Relaxed structures: NaCaTlSn

In NaCaTlSn, a fraction x of the Na atoms was replaced by Li. Every composition used one cell of 16 atoms with 4 of these sites, and the atoms and the lattice relaxed.

NaCaTlSn (F-43m), relaxed in r2SCAN+D3(BJ)-ATM:
{"group": "F-43m", "cell": {"a": 7.57}, "sites": [["Ca", "4b", 0, 0, 0.5], ["Na", "4a", 0, 0, 0], ["Sn", "4d", 0.25, 0.25, 0.75], ["Tl", "4c", 0.25, 0.25, 0.25]]}

NaCaTlSn (F-43m), relaxed in HSE06:
{"group": "F-43m", "cell": {"a": 7.663}, "sites": [["Ca", "4b", 0, 0, 0.5], ["Na", "4a", 0, 0, 0], ["Sn", "4d", 0.25, 0.25, 0.75], ["Tl", "4c", 0.25, 0.25, 0.25]]}

Na3LiCa4Tl4Sn4 (P-43m), relaxed in PBEsol (doubtful: the k-mesh, or the interpolation on it, may be too coarse):
{"group": "P-43m", "cell": {"a": 7.499}, "sites": [["Ca", "1b", 0.5, 0.5, 0.5], ["Ca", "3d", 0, 0, 0.5], ["Li", "1a", 0, 0, 0], ["Na", "3c", 0, 0.5, 0.5], ["Sn", "4e", 0.2388, 0.2388, 0.7612], ["Tl", "4e", 0.235, 0.235, 0.235]]}

Na3LiCa4Tl4Sn4 (P-43m), relaxed in r2SCAN+D3(BJ)-ATM (doubtful: the k-mesh, or the interpolation on it, may be too coarse):
{"group": "P-43m", "cell": {"a": 7.526}, "sites": [["Ca", "1b", 0.5, 0.5, 0.5], ["Ca", "3d", 0, 0, 0.5], ["Li", "1a", 0, 0, 0], ["Na", "3c", 0, 0.5, 0.5], ["Sn", "4e", 0.2389, 0.2389, 0.7611], ["Tl", "4e", 0.2341, 0.2341, 0.2341]]}

Na3LiCa4Tl4Sn4 (P-43m), relaxed in HSE06 (doubtful: the k-mesh, or the interpolation on it, may be too coarse):
{"group": "P-43m", "cell": {"a": 7.619}, "sites": [["Ca", "1b", 0.5, 0.5, 0.5], ["Ca", "3d", 0, 0, 0.5], ["Li", "1a", 0, 0, 0], ["Na", "3c", 0, 0.5, 0.5], ["Sn", "4e", 0.2371, 0.2371, 0.7629], ["Tl", "4e", 0.2311, 0.2311, 0.2311]]}

NaLiCa2Tl2Sn2 (P-4m2), relaxed in r2SCAN:
{"group": "P-4m2", "cell": {"a": 5.313, "c": 7.525}, "sites": [["Ca", "1b", 0.5, 0.5, 0], ["Ca", "1d", 0, 0, 0.5], ["Li", "1a", 0, 0, 0], ["Na", "1c", 0.5, 0.5, 0.5], ["Sn", "2g", 0, 0.5, 0.238], ["Tl", "2g", 0, 0.5, 0.7646]]}

NaLiCa2Tl2Sn2 (P-4m2), relaxed in PBEsol:
{"group": "P-4m2", "cell": {"a": 5.252, "c": 7.447}, "sites": [["Ca", "1b", 0.5, 0.5, 0], ["Ca", "1d", 0, 0, 0.5], ["Li", "1a", 0, 0, 0], ["Na", "1c", 0.5, 0.5, 0.5], ["Sn", "2g", 0, 0.5, 0.2383], ["Tl", "2g", 0, 0.5, 0.7637]]}

NaLiCa2Tl2Sn2 (P-4m2), relaxed in r2SCAN+D3(BJ)-ATM:
{"group": "P-4m2", "cell": {"a": 5.276, "c": 7.472}, "sites": [["Ca", "1b", 0.5, 0.5, 0], ["Ca", "1d", 0, 0, 0.5], ["Li", "1a", 0, 0, 0], ["Na", "1c", 0.5, 0.5, 0.5], ["Sn", "2g", 0, 0.5, 0.2383], ["Tl", "2g", 0, 0.5, 0.7637]]}

NaLiCa2Tl2Sn2 (P-4m2), relaxed in HSE06:
{"group": "P-4m2", "cell": {"a": 5.335, "c": 7.56}, "sites": [["Ca", "1b", 0.5, 0.5, 0], ["Ca", "1d", 0, 0, 0.5], ["Li", "1a", 0, 0, 0], ["Na", "1c", 0.5, 0.5, 0.5], ["Sn", "2g", 0, 0.5, 0.238], ["Tl", "2g", 0, 0.5, 0.7657]]}

NaLi3Ca4Tl4Sn4 (P-43m), relaxed in PBEsol:
{"group": "P-43m", "cell": {"a": 7.375}, "sites": [["Ca", "1a", 0, 0, 0], ["Ca", "3c", 0, 0.5, 0.5], ["Li", "3d", 0, 0, 0.5], ["Na", "1b", 0.5, 0.5, 0.5], ["Sn", "4e", 0.2452, 0.2452, 0.2452], ["Tl", "4e", 0.2448, 0.2448, 0.7552]]}

NaLi3Ca4Tl4Sn4 (P-43m), relaxed in r2SCAN+D3(BJ)-ATM:
{"group": "P-43m", "cell": {"a": 7.41}, "sites": [["Ca", "1a", 0, 0, 0], ["Ca", "3c", 0, 0.5, 0.5], ["Li", "3d", 0, 0, 0.5], ["Na", "1b", 0.5, 0.5, 0.5], ["Sn", "4e", 0.2452, 0.2452, 0.2452], ["Tl", "4e", 0.2448, 0.2448, 0.7552]]}

NaLi3Ca4Tl4Sn4 (P-43m), relaxed in HSE06:
{"group": "P-43m", "cell": {"a": 7.49}, "sites": [["Ca", "1a", 0, 0, 0], ["Ca", "3c", 0, 0.5, 0.5], ["Li", "3d", 0, 0, 0.5], ["Na", "1b", 0.5, 0.5, 0.5], ["Sn", "4e", 0.2452, 0.2452, 0.2452], ["Tl", "4e", 0.2443, 0.2443, 0.7557]]}

LiCaTlSn (F-43m), relaxed in r2SCAN:
{"group": "F-43m", "cell": {"a": 7.406}, "sites": [["Ca", "4b", 0, 0, 0.5], ["Li", "4a", 0, 0, 0], ["Sn", "4d", 0.25, 0.25, 0.75], ["Tl", "4c", 0.25, 0.25, 0.25]]}

LiCaTlSn (F-43m), relaxed in PBEsol:
{"group": "F-43m", "cell": {"a": 7.315}, "sites": [["Ca", "4b", 0, 0, 0.5], ["Li", "4a", 0, 0, 0], ["Sn", "4d", 0.25, 0.25, 0.75], ["Tl", "4c", 0.25, 0.25, 0.25]]}

LiCaTlSn (F-43m), relaxed in r2SCAN+D3(BJ)-ATM:
{"group": "F-43m", "cell": {"a": 7.355}, "sites": [["Ca", "4b", 0, 0, 0.5], ["Li", "4a", 0, 0, 0], ["Sn", "4d", 0.25, 0.25, 0.75], ["Tl", "4c", 0.25, 0.25, 0.25]]}

LiCaTlSn (F-43m), relaxed in HSE06:
{"group": "F-43m", "cell": {"a": 7.429}, "sites": [["Ca", "4b", 0, 0, 0.5], ["Li", "4a", 0, 0, 0], ["Sn", "4d", 0.25, 0.25, 0.75], ["Tl", "4c", 0.25, 0.25, 0.25]]}
